Relaxed structures: ScAl3

Biaxial strain was applied to ScAl3 in the (111) plane. Positive strain is tensile. The atoms and the rest of the lattice relaxed, so that the only stress is the imposed one.

ScAl3 (Pm-3m), relaxed in AM05 (VASP):
{"group": "Pm-3m", "cell": {"a": 4.071}, "sites": [["Al", "3c", 0, 0.5, 0.5], ["Sc", "1a", 0, 0, 0]]}

ScAl3 (Pm-3m), +0.8% biaxial strain in the (111) plane, relaxed in PBEsol (our DFT code):
{"group": "R-3m", "cell": {"a": 5.805, "c": 7.026}, "sites": [["Al", "9e", 0, 0.5, 0], ["Sc", "3a", 0, 0, 0]]}

ScAl3 (Pm-3m), +0.8% biaxial strain in the (111) plane, relaxed in r2SCAN (our DFT code):
{"group": "R-3m", "cell": {"a": 5.825, "c": 7.054}, "sites": [["Al", "9e", 0, 0.5, 0], ["Sc", "3a", 0, 0, 0]]}

ScAl3 (Pm-3m), +0.8% biaxial strain in the (111) plane, relaxed in PBE (CP2K):
{"group": "R-3m", "cell": {"a": 5.852, "c": 7.083}, "sites": [["Al", "9e", 0, 0.5, 0], ["Sc", "3a", 0, 0, 0]]}

ScAl3 (Pm-3m), +1.6% biaxial strain in the (111) plane, relaxed in PBEsol (our DFT code):
{"group": "R-3m", "cell": {"a": 5.851, "c": 7.003}, "sites": [["Al", "9e", 0, 0.5, 0], ["Sc", "3a", 0, 0, 0]]}

ScAl3 (Pm-3m), +1.6% biaxial strain in the (111) plane, relaxed in r2SCAN (our DFT code):
{"group": "R-3m", "cell": {"a": 5.871, "c": 7.032}, "sites": [["Al", "9e", 0, 0.5, 0], ["Sc", "3a", 0, 0, 0]]}

ScAl3 (Pm-3m), +1.6% biaxial strain in the (111) plane, relaxed in PBE (CP2K):
{"group": "R-3m", "cell": {"a": 5.899, "c": 7.057}, "sites": [["Al", "9e", 0, 0.5, 0], ["Sc", "3a", 0, 0, 0]]}

ScAl3 (Pm-3m), +2.4% biaxial strain in the (111) plane, relaxed in PBEsol (our DFT code):
{"group": "R-3m", "cell": {"a": 5.897, "c": 6.979}, "sites": [["Al", "9e", 0, 0.5, 0], ["Sc", "3a", 0, 0, 0]]}

ScAl3 (Pm-3m), +2.4% biaxial strain in the (111) plane, relaxed in AM05 (VASP):
{"group": "R-3m", "cell": {"a": 5.895, "c": 6.982}, "sites": [["Al", "9e", 0, 0.5, 0], ["Sc", "3a", 0, 0, 0]]}

ScAl3 (Pm-3m), +2.4% biaxial strain in the (111) plane, relaxed in r2SCAN (our DFT code):
{"group": "R-3m", "cell": {"a": 5.918, "c": 7.012}, "sites": [["Al", "9e", 0, 0.5, 0], ["Sc", "3a", 0, 0, 0]]}

ScAl3 (Pm-3m), +2.4% biaxial strain in the (111) plane, relaxed in PBE (CP2K):
{"group": "R-3m", "cell": {"a": 5.945, "c": 7.033}, "sites": [["Al", "9e", 0, 0.5, 0], ["Sc", "3a", 0, 0, 0]]}

ScAl3 (Pm-3m), +2.4% biaxial strain in the (111) plane, other dimensions held, relaxed in PBEsol (our DFT code):
{"group": "R-3m", "cell": {"a": 5.897, "c": 7.053}, "sites": [["Al", "9e", 0, 0.5, 0], ["Sc", "3a", 0, 0, 0]]}

ScAl3 (Pm-3m), +2.4% biaxial strain in the (111) plane, other dimensions held, relaxed in r2SCAN (our DFT code):
{"group": "R-3m", "cell": {"a": 5.918, "c": 7.078}, "sites": [["Al", "9e", 0, 0.5, 0], ["Sc", "3a", 0, 0, 0]]}

ScAl3 (Pm-3m), +2.4% biaxial strain in the (111) plane, other dimensions held, relaxed in PBE (CP2K):
{"group": "R-3m", "cell": {"a": 5.945, "c": 7.11}, "sites": [["Al", "9e", 0, 0.5, 0], ["Sc", "3a", 0, 0, 0]]}
